Crystal record: Ta2SnSe4 (Imm2)

The starting structure is a calculated one, made by putting other elements into a structure from the Materials Project or the Crystallography Open Database and relaxing it with the learned potential PET-OMat.

Method
Our DFT code relaxed the cell in r2SCAN, with our DFT code's soft PAW datasets, plane waves to 500 eV, Gaussian smearing of 0.1 eV. A copy was also relaxed with PBEsol (our DFT code) and the machine-learned potential SevenNet-l3i5.

Computing times, on virtual CPUs of a shared AMD EPYC server
Method | k-points | One run
r2SCAN (our DFT code) | 10×10×10 | 4.5 min on 1 CPU
r2SCAN (VASP) | 10×10×10 | not given
PBEsol (our DFT code) | 10×10×10 | 2.4 min on 1 CPU
r2SCAN+SOC (our DFT code) | 10×10×10 | 2.2 min on 6 CPUs
TM (VASP) | 10×10×10 | not given
HISS (our DFT code) | 10×10×10 | 1.8 min on 16 CPUs
HSE06 (our DFT code) | 10×10×10 | 1.8 min on 16 CPUs
SevenNet-l3i5 | n/a | under 1 s on 1 CPU
One run is the wall time to compute the 7-atom cell from scratch, at fixed geometry with those k-points, plus any analysis of its bands, orbitals and charges, which differs between methods.

The density of states is a broadened average over interpolated bands, and can be 20% or more from the value at the Fermi level itself.

Structure
data_Ta2SnSe4
_symmetry_space_group_name_H-M 'Imm2'
_symmetry_Int_Tables_number 44
_cell_length_a 3.454
_cell_length_b 16.005
_cell_length_c 6.064
_cell_angle_alpha 90
_cell_angle_beta 90
_cell_angle_gamma 90
loop_
_atom_site_label
_atom_site_fract_x
_atom_site_fract_y
_atom_site_fract_z
Se1 0 0.1468 0.7274
Se2 0 0.3534 0.736
Sn1 0 0 0.9931
Ta1 0 0.2493 0.064

Stability
At 0 K, PBEsol finds no imaginary vibration at the zone centre, though SevenNet-l3i5 finds almost no stiffness against one strain.

Properties
Property | r2SCAN | PBEsol | SevenNet-l3i5
Formation energy (eV/atom) | −0.753 | −0.727 | −0.690
Volume per atom (Å³) | 23.94 | 22.84 | 24.45
Bulk modulus (GPa) | n/a | 56 | n/a
Density of states at E_F (states/eV per atom) | 0.36 | 0.32 | n/a
Shear modulus (GPa) | n/a | 34 | n/a
Debye temperature from elasticity (K) | n/a | 237 | n/a
Highest phonon at Γ (cm⁻¹) | n/a | 265 | 240

It has no band gap in r2SCAN, and the states at the Fermi level are mainly Ta d. It has none in HISS or HSE06 either.